Relaxed structures: MnFe9Co2

In MnFe9Co2, one Fe atom in 18 (site 4 of 4) was replaced by Cr, Cu or Mo. All runs used one cell of 24 atoms, in which the atoms and the lattice relaxed.

MnFe9Co2 (P4/mmm), spin-polarized, relaxed in PBEsol:
{"group": "P4/mmm", "cell": {"a": 3.946, "c": 8.374}, "sites": [["Co", "2g", 0, 0, 0.1674], ["Fe", "1d", 0.5, 0.5, 0.5], ["Fe", "2f", 0, 0.5, 0], ["Fe", "2h", 0.5, 0.5, 0.1679], ["Fe", "4i", 0, 0.5, 0.3352], ["Mn", "1b", 0, 0, 0.5]]}

Cr substituting for Fe (site 4 of 4) in MnFe9Co2 (P4/mmm), 1 in 18, spin-polarized, relaxed in PBEsol (doubtful):
{"group": "I4/mmm", "cell": {"a": 5.576, "c": 16.844}, "sites": [["Co", "8g", 0, 0.5, 0.1665], ["Cr", "2b", 0, 0, 0.5], ["Fe", "2a", 0, 0, 0], ["Fe", "4e", 0, 0, 0.1667], ["Fe", "4e", 0, 0, 0.3341], ["Fe", "8f", 0.25, 0.25, 0.25], ["Fe", "16m", 0.2494, 0.2494, 0.0829], ["Mn", "4c", 0, 0.5, 0]]}

Cu substituting for Fe (site 4 of 4) in MnFe9Co2 (P4/mmm), 1 in 18, spin-polarized, relaxed in PBEsol:
{"group": "I4/mmm", "cell": {"a": 5.591, "c": 16.782}, "sites": [["Co", "8g", 0, 0.5, 0.1664], ["Cu", "2b", 0, 0, 0.5], ["Fe", "2a", 0, 0, 0], ["Fe", "4e", 0, 0, 0.1674], ["Fe", "4e", 0, 0, 0.3351], ["Fe", "8f", 0.25, 0.25, 0.25], ["Fe", "16m", 0.2473, 0.2473, 0.0833], ["Mn", "4c", 0, 0.5, 0]]}

Mo substituting for Fe (site 4 of 4) in MnFe9Co2 (P4/mmm), 1 in 18, spin-polarized, relaxed in PBEsol:
{"group": "I4/mmm", "cell": {"a": 5.607, "c": 16.938}, "sites": [["Co", "8g", 0, 0.5, 0.1673], ["Fe", "2a", 0, 0, 0], ["Fe", "4e", 0, 0, 0.1681], ["Fe", "4e", 0, 0, 0.3332], ["Fe", "8f", 0.25, 0.25, 0.25], ["Fe", "16m", 0.2457, 0.2457, 0.0847], ["Mn", "4c", 0, 0.5, 0], ["Mo", "2b", 0, 0, 0.5]]}
